Pb4SnS2Se3 (R-3m)

The starting structure is that of Pb4SnSe5 (R-3m), with 2/5 of the Se replaced by S in one ordered arrangement.

PBE: plane-wave DFT (Quantum ESPRESSO), gave the structure
SevenNet-0: machine-learned potential, relaxed for itself
PBEsol: plane-wave DFT (VASP), at the PBE geometry

Computing times, on virtual CPUs of a shared server
Method | k-points | One run
PBE (Quantum ESPRESSO) | 6×6×6 | 14 min on 8 CPUs
PBEsol (VASP) | 6×6×6 | not given
revTPSS (VASP) | 6×6×6 | not given
SevenNet-0 | n/a | under 1 s on 1 CPU
One run is the wall time to compute the 10-atom cell from scratch, at fixed geometry with those k-points, plus any analysis of its bands, orbitals and charges, which differs between methods.

Spin-orbit coupling is left out of the properties listed below, though the crystal holds Pb. The formation energy's elemental references include the S8 molecule.

data_Pb4SnS2Se3
_symmetry_space_group_name_H-M 'R-3m'
_symmetry_Int_Tables_number 166
_cell_length_a 4.312
_cell_length_b 4.312
_cell_length_c 52.822
_cell_angle_alpha 90
_cell_angle_beta 90
_cell_angle_gamma 120
loop_
_atom_site_label
_atom_site_fract_x
_atom_site_fract_y
_atom_site_fract_z
S1 0 0 0.0998
Se1 0 0 0.3005
Se2 0 0 0.5
Sn1 0 0 0
Pb1 0 0 0.4011
Pb2 0 0 0.2013

Sn has 6 Se at 3.03 Å; Pb has 3 S at 3.01 and 3 Se at 3.09 to 3.10 Å.

At 0 K, SevenNet-0 finds no imaginary vibration in a supercell of 40 atoms.

Band gap (eV): PBE gives 0.25, PBEsol gives 0.16
Formation energy (eV/atom): PBE gives −0.534, SevenNet-0 gives −0.534
Volume per atom (Å³): PBE gives 28.35, SevenNet-0 gives 28.43
Bulk modulus (GPa): SevenNet-0 gives 46

The PBE gap is so narrow that the bands may be crossed or inverted.